Relaxed structures: SnPb2TeO4Br2

Biaxial strain was applied to SnPb2TeO4Br2 in the (100) plane. Positive strain is tensile. Indices refer to the conventional cell of the ordered crystal (Amm2). The atoms and the rest of the lattice relaxed, so that the only stress is the imposed one.

SnPb2TeO4Br2 (Amm2), relaxed in HSE06:
{"group": "Amm2", "cell": {"a": 5.545, "b": 5.673, "c": 13.009}, "sites": [["Br", "2a", 0, 0, 0.3446], ["Br", "2b", 0.5, 0, 0.8358], ["O", "8f", 0.2651, 0.2236, 0.1021], ["Pb", "2a", 0, 0, 0.7191], ["Pb", "2b", 0.5, 0, 0.4947], ["Sn", "2a", 0, 0, 0.014], ["Te", "2b", 0.5, 0, 0.1649]]}

SnPb2TeO4Br2 (Amm2), relaxed in PBEsol:
{"group": "Amm2", "cell": {"a": 5.544, "b": 5.644, "c": 12.531}, "sites": [["Br", "2a", 0, 0, 0.3474], ["Br", "2b", 0.5, 0, 0.8382], ["O", "8f", 0.2627, 0.2271, 0.1022], ["Pb", "2a", 0, 0, 0.7188], ["Pb", "2b", 0.5, 0, 0.4903], ["Sn", "2a", 0, 0, 0.0089], ["Te", "2b", 0.5, 0, 0.1686]]}

SnPb2TeO4Br2 (Amm2), relaxed in r2SCAN:
{"group": "Amm2", "cell": {"a": 5.557, "b": 5.678, "c": 12.905}, "sites": [["Br", "2a", 0, 0, 0.3456], ["Br", "2b", 0.5, 0, 0.8364], ["O", "8f", 0.264, 0.2248, 0.1022], ["Pb", "2a", 0, 0, 0.7179], ["Pb", "2b", 0.5, 0, 0.4934], ["Sn", "2a", 0, 0, 0.0131], ["Te", "2b", 0.5, 0, 0.1661]]}

SnPb2TeO4Br2 (Amm2), relaxed in r2SCAN+SOC:
{"group": "Amm2", "cell": {"a": 5.554, "b": 5.675, "c": 12.916}, "sites": [["Br", "2a", 0, 0, 0.3445], ["Br", "2b", 0.5, 0, 0.8354], ["O", "8f", 0.2639, 0.2248, 0.1021], ["Pb", "2a", 0, 0, 0.7191], ["Pb", "2b", 0.5, 0, 0.4944], ["Sn", "2a", 0, 0, 0.0131], ["Te", "2b", 0.5, 0, 0.1663]]}

SnPb2TeO4Br2 (Amm2), -2.4% biaxial strain in the (100) plane, relaxed in HSE06:
{"group": "Amm2", "cell": {"a": 5.599, "b": 5.537, "c": 12.694}, "sites": [["Br", "2a", 0, 0, 0.6542], ["Br", "2b", 0.5, 0, 0.1621], ["O", "8f", 0.2662, 0.2272, 0.8978], ["Pb", "2a", 0, 0, 0.2804], ["Pb", "2b", 0.5, 0, 0.51], ["Sn", "2a", 0, 0, 0.9874], ["Te", "2b", 0.5, 0, 0.8335]]}

SnPb2TeO4Br2 (Amm2), -2.4% biaxial strain in the (100) plane, relaxed in PBEsol:
{"group": "Amm2", "cell": {"a": 5.606, "b": 5.509, "c": 12.23}, "sites": [["Br", "2a", 0, 0, 0.6513], ["Br", "2b", 0.5, 0, 0.161], ["O", "8f", 0.2639, 0.2306, 0.8977], ["Pb", "2a", 0, 0, 0.2801], ["Pb", "2b", 0.5, 0, 0.514], ["Sn", "2a", 0, 0, 0.9921], ["Te", "2b", 0.5, 0, 0.8296]]}

SnPb2TeO4Br2 (Amm2), -2.4% biaxial strain in the (100) plane, relaxed in r2SCAN:
{"group": "Amm2", "cell": {"a": 5.616, "b": 5.542, "c": 12.595}, "sites": [["Br", "2a", 0, 0, 0.6534], ["Br", "2b", 0.5, 0, 0.1619], ["O", "8f", 0.2651, 0.2284, 0.8977], ["Pb", "2a", 0, 0, 0.2811], ["Pb", "2b", 0.5, 0, 0.5111], ["Sn", "2a", 0, 0, 0.9881], ["Te", "2b", 0.5, 0, 0.8324]]}

SnPb2TeO4Br2 (Amm2), -2.4% biaxial strain in the (100) plane, relaxed in r2SCAN+SOC:
{"group": "Amm2", "cell": {"a": 5.613, "b": 5.539, "c": 12.607}, "sites": [["Br", "2a", 0, 0, 0.6541], ["Br", "2b", 0.5, 0, 0.1626], ["O", "8f", 0.2651, 0.2284, 0.8978], ["Pb", "2a", 0, 0, 0.2802], ["Pb", "2b", 0.5, 0, 0.5102], ["Sn", "2a", 0, 0, 0.9882], ["Te", "2b", 0.5, 0, 0.8322]]}

SnPb2TeO4Br2 (Amm2), -1.2% biaxial strain in the (100) plane, relaxed in HSE06:
{"group": "Amm2", "cell": {"a": 5.572, "b": 5.605, "c": 12.85}, "sites": [["Br", "2a", 0, 0, 0.3451], ["Br", "2b", 0.5, 0, 0.8371], ["O", "8f", 0.2656, 0.2254, 0.1021], ["Pb", "2a", 0, 0, 0.7193], ["Pb", "2b", 0.5, 0, 0.4923], ["Sn", "2a", 0, 0, 0.0133], ["Te", "2b", 0.5, 0, 0.1657]]}

SnPb2TeO4Br2 (Amm2), -1.2% biaxial strain in the (100) plane, relaxed in PBEsol:
{"group": "Amm2", "cell": {"a": 5.574, "b": 5.576, "c": 12.38}, "sites": [["Br", "2a", 0, 0, 0.348], ["Br", "2b", 0.5, 0, 0.8387], ["O", "8f", 0.2633, 0.2288, 0.1023], ["Pb", "2a", 0, 0, 0.7194], ["Pb", "2b", 0.5, 0, 0.4881], ["Sn", "2a", 0, 0, 0.0083], ["Te", "2b", 0.5, 0, 0.1695]]}

SnPb2TeO4Br2 (Amm2), -1.2% biaxial strain in the (100) plane, relaxed in r2SCAN:
{"group": "Amm2", "cell": {"a": 5.586, "b": 5.61, "c": 12.75}, "sites": [["Br", "2a", 0, 0, 0.3459], ["Br", "2b", 0.5, 0, 0.8374], ["O", "8f", 0.2645, 0.2266, 0.1022], ["Pb", "2a", 0, 0, 0.7184], ["Pb", "2b", 0.5, 0, 0.4911], ["Sn", "2a", 0, 0, 0.0125], ["Te", "2b", 0.5, 0, 0.1668]]}

SnPb2TeO4Br2 (Amm2), -1.2% biaxial strain in the (100) plane, relaxed in r2SCAN+SOC:
{"group": "Amm2", "cell": {"a": 5.583, "b": 5.607, "c": 12.762}, "sites": [["Br", "2a", 0, 0, 0.3451], ["Br", "2b", 0.5, 0, 0.8366], ["O", "8f", 0.2645, 0.2266, 0.1021], ["Pb", "2a", 0, 0, 0.7194], ["Pb", "2b", 0.5, 0, 0.4921], ["Sn", "2a", 0, 0, 0.0124], ["Te", "2b", 0.5, 0, 0.167]]}

SnPb2TeO4Br2 (Amm2), +1.2% biaxial strain in the (100) plane, relaxed in HSE06:
{"group": "Amm2", "cell": {"a": 5.521, "b": 5.742, "c": 13.162}, "sites": [["Br", "2a", 0, 0, 0.3443], ["Br", "2b", 0.5, 0, 0.8339], ["O", "8f", 0.2647, 0.2217, 0.102], ["Pb", "2a", 0, 0, 0.7189], ["Pb", "2b", 0.5, 0, 0.4972], ["Sn", "2a", 0, 0, 0.0148], ["Te", "2b", 0.5, 0, 0.1641]]}

SnPb2TeO4Br2 (Amm2), +1.2% biaxial strain in the (100) plane, relaxed in PBEsol:
{"group": "Amm2", "cell": {"a": 5.515, "b": 5.712, "c": 12.681}, "sites": [["Br", "2a", 0, 0, 0.3472], ["Br", "2b", 0.5, 0, 0.8373], ["O", "8f", 0.2621, 0.2253, 0.1022], ["Pb", "2a", 0, 0, 0.7181], ["Pb", "2b", 0.5, 0, 0.4925], ["Sn", "2a", 0, 0, 0.0095], ["Te", "2b", 0.5, 0, 0.1678]]}

SnPb2TeO4Br2 (Amm2), +1.2% biaxial strain in the (100) plane, relaxed in r2SCAN:
{"group": "Amm2", "cell": {"a": 5.53, "b": 5.747, "c": 13.06}, "sites": [["Br", "2a", 0, 0, 0.3453], ["Br", "2b", 0.5, 0, 0.8348], ["O", "8f", 0.2634, 0.223, 0.1022], ["Pb", "2a", 0, 0, 0.7175], ["Pb", "2b", 0.5, 0, 0.4958], ["Sn", "2a", 0, 0, 0.0138], ["Te", "2b", 0.5, 0, 0.1653]]}

SnPb2TeO4Br2 (Amm2), +1.2% biaxial strain in the (100) plane, relaxed in r2SCAN+SOC:
{"group": "Amm2", "cell": {"a": 5.527, "b": 5.743, "c": 13.072}, "sites": [["Br", "2a", 0, 0, 0.344], ["Br", "2b", 0.5, 0, 0.8338], ["O", "8f", 0.2634, 0.2229, 0.1021], ["Pb", "2a", 0, 0, 0.7188], ["Pb", "2b", 0.5, 0, 0.497], ["Sn", "2a", 0, 0, 0.0138], ["Te", "2b", 0.5, 0, 0.1655]]}

SnPb2TeO4Br2 (Amm2), +2.4% biaxial strain in the (100) plane, relaxed in HSE06:
{"group": "Amm2", "cell": {"a": 5.498, "b": 5.81, "c": 13.318}, "sites": [["Br", "2a", 0, 0, 0.3441], ["Br", "2b", 0.5, 0, 0.8318], ["O", "8f", 0.2642, 0.2198, 0.1019], ["Pb", "2a", 0, 0, 0.7188], ["Pb", "2b", 0.5, 0, 0.4998], ["Sn", "2a", 0, 0, 0.0156], ["Te", "2b", 0.5, 0, 0.1633]]}

SnPb2TeO4Br2 (Amm2), +2.4% biaxial strain in the (100) plane, relaxed in PBEsol:
{"group": "Amm2", "cell": {"a": 5.488, "b": 5.78, "c": 12.831}, "sites": [["Br", "2a", 0, 0, 0.3472], ["Br", "2b", 0.5, 0, 0.836], ["O", "8f", 0.2615, 0.2235, 0.1022], ["Pb", "2a", 0, 0, 0.7174], ["Pb", "2b", 0.5, 0, 0.4948], ["Sn", "2a", 0, 0, 0.0101], ["Te", "2b", 0.5, 0, 0.167]]}

SnPb2TeO4Br2 (Amm2), +2.4% biaxial strain in the (100) plane, relaxed in r2SCAN:
{"group": "Amm2", "cell": {"a": 5.504, "b": 5.815, "c": 13.215}, "sites": [["Br", "2a", 0, 0, 0.3453], ["Br", "2b", 0.5, 0, 0.833], ["O", "8f", 0.2629, 0.2211, 0.1022], ["Pb", "2a", 0, 0, 0.717], ["Pb", "2b", 0.5, 0, 0.4982], ["Sn", "2a", 0, 0, 0.0145], ["Te", "2b", 0.5, 0, 0.1646]]}

SnPb2TeO4Br2 (Amm2), +2.4% biaxial strain in the (100) plane, relaxed in r2SCAN+SOC:
{"group": "Amm2", "cell": {"a": 5.502, "b": 5.811, "c": 13.227}, "sites": [["Br", "2a", 0, 0, 0.3439], ["Br", "2b", 0.5, 0, 0.8318], ["O", "8f", 0.2629, 0.221, 0.102], ["Pb", "2a", 0, 0, 0.7185], ["Pb", "2b", 0.5, 0, 0.4995], ["Sn", "2a", 0, 0, 0.0146], ["Te", "2b", 0.5, 0, 0.1648]]}

SnPb2TeO4Br2 (Amm2), +2.4% biaxial strain in the (100) plane, other dimensions held, relaxed in HSE06:
{"group": "Amm2", "cell": {"a": 5.545, "b": 5.81, "c": 13.318}, "sites": [["Br", "2a", 0, 0, 0.3433], ["Br", "2b", 0.5, 0, 0.831], ["O", "8f", 0.2653, 0.2198, 0.1019], ["Pb", "2a", 0, 0, 0.7194], ["Pb", "2b", 0.5, 0, 0.5004], ["Sn", "2a", 0, 0, 0.0165], ["Te", "2b", 0.5, 0, 0.1631]]}

SnPb2TeO4Br2 (Amm2), +2.4% biaxial strain in the (100) plane, other dimensions held, relaxed in PBEsol:
{"group": "Amm2", "cell": {"a": 5.544, "b": 5.78, "c": 12.831}, "sites": [["Br", "2a", 0, 0, 0.3472], ["Br", "2b", 0.5, 0, 0.8352], ["O", "8f", 0.2626, 0.2235, 0.1021], ["Pb", "2a", 0, 0, 0.7175], ["Pb", "2b", 0.5, 0, 0.4952], ["Sn", "2a", 0, 0, 0.0111], ["Te", "2b", 0.5, 0, 0.1666]]}

SnPb2TeO4Br2 (Amm2), +2.4% biaxial strain in the (100) plane, other dimensions held, relaxed in r2SCAN:
{"group": "Amm2", "cell": {"a": 5.557, "b": 5.815, "c": 13.215}, "sites": [["Br", "2a", 0, 0, 0.3448], ["Br", "2b", 0.5, 0, 0.8323], ["O", "8f", 0.264, 0.2211, 0.1021], ["Pb", "2a", 0, 0, 0.7173], ["Pb", "2b", 0.5, 0, 0.4987], ["Sn", "2a", 0, 0, 0.0154], ["Te", "2b", 0.5, 0, 0.1643]]}

SnPb2TeO4Br2 (Amm2), +2.4% biaxial strain in the (100) plane, other dimensions held, relaxed in r2SCAN+SOC:
{"group": "Amm2", "cell": {"a": 5.554, "b": 5.811, "c": 13.227}, "sites": [["Br", "2a", 0, 0, 0.3433], ["Br", "2b", 0.5, 0, 0.8311], ["O", "8f", 0.264, 0.221, 0.102], ["Pb", "2a", 0, 0, 0.719], ["Pb", "2b", 0.5, 0, 0.5], ["Sn", "2a", 0, 0, 0.0155], ["Te", "2b", 0.5, 0, 0.1645]]}
